Relaxed structures: Sc5S6

In Sc5S6, every Sc atom was replaced by Al or Y. Each began in the structure of Sc5S6, and the atoms and the lattice relaxed within its symmetry.

Sc5S6 (C2/m), relaxed in r2SCAN (VASP):
{"group": "C2/m", "cell": {"a": 6.371, "b": 11.02, "c": 6.357, "beta": 109.52}, "sites": [["S", "4i", 0.2496, 0, 0.7472], ["S", "8j", 0.249, 0.1673, 0.2487], ["Sc", "2a", 0, 0, 0], ["Sc", "4g", 0, 0.3369, 0], ["Sc", "4h", 0, 0.1653, 0.5]]}

Sc5S6 (C2/m), relaxed in PBEsol (Quantum ESPRESSO):
{"group": "C2/m", "cell": {"a": 6.272, "b": 10.853, "c": 6.263, "beta": 109.52}, "sites": [["S", "4i", 0.2475, 0.5, 0.2544], ["S", "8j", 0.2483, 0.3346, 0.7489], ["Sc", "2a", 0, 0, 0], ["Sc", "4g", 0, 0.3356, 0], ["Sc", "4h", 0, 0.1654, 0.5]]}

Al5S6 (C2/m), relaxed in PBEsol (Quantum ESPRESSO):
{"group": "C2/m", "cell": {"a": 6.142, "b": 10.603, "c": 6.125, "beta": 109.65}, "sites": [["Al", "2a", 0, 0, 0], ["Al", "4g", 0, 0.3289, 0], ["Al", "4h", 0, 0.166, 0.5], ["S", "4i", 0.2466, 0, 0.7643], ["S", "8j", 0.243, 0.1695, 0.2435]]}

Y5S6 (C2/m), relaxed in PBEsol (Quantum ESPRESSO):
{"group": "C2/m", "cell": {"a": 6.67, "b": 11.543, "c": 6.652, "beta": 109.49}, "sites": [["S", "4i", 0.2485, 0.5, 0.255], ["S", "8j", 0.2494, 0.334, 0.7499], ["Y", "2a", 0, 0, 0], ["Y", "4g", 0, 0.3364, 0], ["Y", "4h", 0, 0.166, 0.5]]}

Al5S6 (C2/m), held on the lattice of Sc5S6, relaxed in r2SCAN (VASP):
{"group": "C2/m", "cell": {"a": 6.371, "b": 11.02, "c": 6.357, "beta": 109.52}, "sites": [["Al", "2a", 0, 0, 0], ["Al", "4g", 0, 0.3285, 0], ["Al", "4h", 0, 0.1673, 0.5], ["S", "4i", 0.2456, 0, 0.7789], ["S", "8j", 0.236, 0.1726, 0.2331]]}

Al5S6 (C2/m), held on the lattice of Sc5S6, relaxed in PBEsol (Quantum ESPRESSO):
{"group": "C2/m", "cell": {"a": 6.273, "b": 10.853, "c": 6.263, "beta": 109.53}, "sites": [["Al", "2a", 0, 0, 0], ["Al", "4g", 0, 0.329, 0], ["Al", "4h", 0, 0.1665, 0.5], ["S", "4i", 0.2454, 0, 0.7713], ["S", "8j", 0.2389, 0.1712, 0.238]]}
